Relaxed structures: InCuFe2S4

Biaxial strain was applied to InCuFe2S4 in the (001) plane. Positive strain is tensile. The atoms and the rest of the lattice relaxed, so that the only stress is the imposed one.

InCuFe2S4 (I-42m), spin-polarized, relaxed in PBEsol (VASP):
{"group": "I-42m", "cell": {"a": 5.324, "c": 10.582}, "sites": [["Cu", "2a", 0, 0, 0], ["Fe", "4d", 0, 0.5, 0.25], ["In", "2b", 0, 0, 0.5], ["S", "8i", 0.2308, 0.2308, 0.8628]]}

InCuFe2S4 (I-42m), -0.75% biaxial strain in the (001) plane, spin-polarized, relaxed in PBEsol (VASP):
{"group": "I-42m", "cell": {"a": 5.284, "c": 10.703}, "sites": [["Cu", "2a", 0, 0, 0], ["Fe", "4d", 0, 0.5, 0.25], ["In", "2b", 0, 0, 0.5], ["S", "8i", 0.2306, 0.2306, 0.863]]}

InCuFe2S4 (I-42m), +0.75% biaxial strain in the (001) plane, spin-polarized, relaxed in PBEsol (VASP):
{"group": "I-42m", "cell": {"a": 5.364, "c": 10.463}, "sites": [["Cu", "2a", 0, 0, 0], ["Fe", "4d", 0, 0.5, 0.25], ["In", "2b", 0, 0, 0.5], ["S", "8i", 0.231, 0.231, 0.8625]]}

InCuFe2S4 (I-42m), +1.5% biaxial strain in the (001) plane, spin-polarized, relaxed in PBEsol (VASP):
{"group": "I-42m", "cell": {"a": 5.403, "c": 10.347}, "sites": [["Cu", "2a", 0, 0, 0], ["Fe", "4d", 0, 0.5, 0.25], ["In", "2b", 0, 0, 0.5], ["S", "8i", 0.2311, 0.2311, 0.8623]]}

InCuFe2S4 (I-42m), +1.5% biaxial strain in the (001) plane, other dimensions held, spin-polarized, relaxed in PBEsol (VASP):
{"group": "I-42m", "cell": {"a": 5.403, "c": 10.582}, "sites": [["Cu", "2a", 0, 0, 0], ["Fe", "4d", 0, 0.5, 0.25], ["In", "2b", 0, 0, 0.5], ["S", "8i", 0.2314, 0.2314, 0.863]]}
